Relaxed structures: GaAl2N3

In GaAl2N3, a fraction x of the Ga atoms was replaced by B. Every composition used one cell of 12 atoms with 2 of these sites, and the atoms and the lattice relaxed.

GaAl2N3 (Imm2), relaxed in vdW-DF3-opt2 (Quantum ESPRESSO):
{"group": "Imm2", "cell": {"a": 3.139, "b": 9.416, "c": 4.433}, "sites": [["Al", "4d", 0, 0.1675, 0.0004], ["Ga", "2b", 0, 0.5, 0.9996], ["N", "2a", 0, 0, 0.7625], ["N", "4d", 0, 0.3293, 0.7435]]}

GaAl2N3 (Imm2), relaxed in r2SCAN+D3(BJ)-ATM (our DFT code):
{"group": "Imm2", "cell": {"a": 3.114, "b": 9.341, "c": 4.399}, "sites": [["Al", "4d", 0, 0.1676, 0.0003], ["Ga", "2b", 0, 0.5, 0.9996], ["N", "2a", 0, 0, 0.7629], ["N", "4d", 0, 0.3292, 0.7435]]}

GaBAl4N6 (Cm), relaxed in r2SCAN (our DFT code):
{"group": "Cm", "cell": {"a": 5.224, "b": 9.083, "c": 5.21, "beta": 108.98}, "sites": [["Al", "4b", 0.0018, 0.1686, 0.0024], ["Al", "4b", 0.4975, 0.1606, 0.4982], ["B", "2a", 0.0025, 0.5, 0.9992], ["Ga", "2a", 0.4978, 0.5, 0.5], ["N", "2a", 0.1039, 0.5, 0.3305], ["N", "2a", 0.1653, 0, 0.8973], ["N", "4b", 0.1145, 0.3525, 0.8832], ["N", "4b", 0.1264, 0.1734, 0.3776]]}

GaBAl4N6 (Cm), relaxed in PBEsol (our DFT code):
{"group": "Cm", "cell": {"a": 5.227, "b": 9.09, "c": 5.214, "beta": 109.0}, "sites": [["Al", "4b", 0.0023, 0.3398, 0.5016], ["Al", "4b", 0.4981, 0.3314, 0.9981], ["B", "2a", 0.4974, 0, 0.0011], ["Ga", "2a", 0.0028, 0, 0.4996], ["N", "2a", 0.3323, 0.5, 0.102], ["N", "2a", 0.3966, 0, 0.6716], ["N", "4b", 0.374, 0.3267, 0.622], ["N", "4b", 0.386, 0.1464, 0.1162]]}

GaBAl4N6 (Cm), relaxed in vdW-DF3-opt2 (Quantum ESPRESSO):
{"group": "Cm", "cell": {"a": 5.251, "b": 9.13, "c": 5.238, "beta": 108.96}, "sites": [["Al", "4b", 0.0018, 0.1686, 0.0021], ["Al", "4b", 0.4976, 0.1603, 0.4984], ["B", "2a", 0.0027, 0.5, 0.9989], ["Ga", "2a", 0.4974, 0.5, 0.5002], ["N", "2a", 0.1033, 0.5, 0.329], ["N", "2a", 0.167, 0, 0.898], ["N", "4b", 0.1143, 0.3531, 0.8834], ["N", "4b", 0.1261, 0.1733, 0.378]]}

GaBAl4N6 (Cm), relaxed in r2SCAN+D3(BJ)-ATM (our DFT code):
{"group": "Cm", "cell": {"a": 5.212, "b": 9.063, "c": 5.199, "beta": 108.98}, "sites": [["Al", "4b", 0.0018, 0.1686, 0.0023], ["Al", "4b", 0.4975, 0.1606, 0.4982], ["B", "2a", 0.0025, 0.5, 0.9992], ["Ga", "2a", 0.4977, 0.5, 0.5001], ["N", "2a", 0.1038, 0.5, 0.3304], ["N", "2a", 0.1654, 0, 0.8974], ["N", "4b", 0.1146, 0.3525, 0.8832], ["N", "4b", 0.1264, 0.1734, 0.3776]]}

BAl2N3 (Imm2), relaxed in r2SCAN (our DFT code):
{"group": "Imm2", "cell": {"a": 2.912, "b": 8.727, "c": 4.171}, "sites": [["Al", "4d", 0, 0.1628, 0.9988], ["B", "2b", 0, 0.5, 0.0141], ["N", "2a", 0, 0, 0.2934], ["N", "4d", 0, 0.3499, 0.2225]]}

BAl2N3 (started in Imm2), relaxed in PBEsol (our DFT code):
{"group": "Cm", "cell": {"a": 5.089, "b": 8.739, "c": 2.904, "beta": 124.79}, "sites": [["Al", "4b", 0.0005, 0.1628, 0.0005], ["B", "2a", 0.4872, 0, 0.9868], ["N", "2a", 0.204, 0.5, 0.7043], ["N", "4b", 0.2789, 0.1494, 0.7789]]}

BAl2N3 (Imm2), relaxed in r2SCAN+D3(BJ)-ATM (our DFT code):
{"group": "Imm2", "cell": {"a": 2.904, "b": 8.71, "c": 4.163}, "sites": [["Al", "4d", 0, 0.3372, 0.0011], ["B", "2a", 0, 0, 0.9861], ["N", "2b", 0, 0.5, 0.7065], ["N", "4d", 0, 0.1502, 0.7775]]}
